Relaxed structures: MoRh3Al2

In MoRh3Al2, every Rh atom was replaced by Ni, Cu or Pt. Each began in the structure of MoRh3Al2, and the atoms and the lattice relaxed within its symmetry.

MoRh3Al2 (P4/mmm), relaxed in BEEF-vdW (VASP):
{"group": "P4/mmm", "cell": {"a": 2.897, "c": 10.045}, "sites": [["Al", "2g", 0, 0, 0.343], ["Mo", "1a", 0, 0, 0], ["Rh", "1d", 0.5, 0.5, 0.5], ["Rh", "2h", 0.5, 0.5, 0.1872]]}

MoNi3Al2 (P4/mmm), relaxed in BEEF-vdW (VASP):
{"group": "P4/mmm", "cell": {"a": 2.771, "c": 9.792}, "sites": [["Al", "2g", 0, 0, 0.3416], ["Mo", "1a", 0, 0, 0], ["Ni", "1d", 0.5, 0.5, 0.5], ["Ni", "2h", 0.5, 0.5, 0.185]]}

MoNi3Al2 (P4/mmm), relaxed in HSE06 (our DFT code):
{"group": "P4/mmm", "cell": {"a": 2.727, "c": 9.693}, "sites": [["Al", "2g", 0, 0, 0.3406], ["Mo", "1a", 0, 0, 0], ["Ni", "1d", 0.5, 0.5, 0.5], ["Ni", "2h", 0.5, 0.5, 0.1859]]}

MoCu3Al2 (P4/mmm), relaxed in PBEsol (our DFT code):
{"group": "P4/mmm", "cell": {"a": 2.773, "c": 10.064}, "sites": [["Al", "2g", 0, 0, 0.3376], ["Cu", "1d", 0.5, 0.5, 0.5], ["Cu", "2h", 0.5, 0.5, 0.1828], ["Mo", "1a", 0, 0, 0]]}

MoCu3Al2 (P4/mmm), relaxed in BEEF-vdW (VASP):
{"group": "P4/mmm", "cell": {"a": 2.807, "c": 10.3}, "sites": [["Al", "2g", 0, 0, 0.3381], ["Cu", "1d", 0.5, 0.5, 0.5], ["Cu", "2h", 0.5, 0.5, 0.1833], ["Mo", "1a", 0, 0, 0]]}

MoCu3Al2 (P4/mmm), relaxed in HSE06 (our DFT code):
{"group": "P4/mmm", "cell": {"a": 2.795, "c": 10.099}, "sites": [["Al", "2g", 0, 0, 0.3378], ["Cu", "1d", 0.5, 0.5, 0.5], ["Cu", "2h", 0.5, 0.5, 0.1842], ["Mo", "1a", 0, 0, 0]]}

MoPt3Al2 (P4/mmm), unstable to distortion according to a learned potential, relaxed in BEEF-vdW (VASP):
{"group": "P4/mmm", "cell": {"a": 2.832, "c": 11.228}, "sites": [["Al", "2g", 0, 0, 0.3367], ["Mo", "1a", 0, 0, 0], ["Pt", "1d", 0.5, 0.5, 0.5], ["Pt", "2h", 0.5, 0.5, 0.1823]]}

MoPt3Al2 (P4/mmm), held on the lattice of MoRh3Al2, relaxed in r2SCAN (our DFT code):
{"group": "P4/mmm", "cell": {"a": 2.868, "c": 9.937}, "sites": [["Al", "2g", 0, 0, 0.3405], ["Mo", "1a", 0, 0, 0], ["Pt", "1d", 0.5, 0.5, 0.5], ["Pt", "2h", 0.5, 0.5, 0.1851]]}

MoPt3Al2 (P4/mmm), held on the lattice of MoRh3Al2, relaxed in PBEsol (our DFT code):
{"group": "P4/mmm", "cell": {"a": 2.856, "c": 9.923}, "sites": [["Al", "2g", 0, 0, 0.3399], ["Mo", "1a", 0, 0, 0], ["Pt", "1d", 0.5, 0.5, 0.5], ["Pt", "2h", 0.5, 0.5, 0.1833]]}

MoPt3Al2 (P4/mmm), held on the lattice of MoRh3Al2, relaxed in BEEF-vdW (VASP):
{"group": "P4/mmm", "cell": {"a": 2.897, "c": 10.045}, "sites": [["Al", "2g", 0, 0, 0.3403], ["Mo", "1a", 0, 0, 0], ["Pt", "1d", 0.5, 0.5, 0.5], ["Pt", "2h", 0.5, 0.5, 0.185]]}

MoPt3Al2 (P4/mmm), held on the lattice of MoRh3Al2, relaxed in HSE06 (our DFT code):
{"group": "P4/mmm", "cell": {"a": 2.857, "c": 9.883}, "sites": [["Al", "2g", 0, 0, 0.3403], ["Mo", "1a", 0, 0, 0], ["Pt", "1d", 0.5, 0.5, 0.5], ["Pt", "2h", 0.5, 0.5, 0.1854]]}
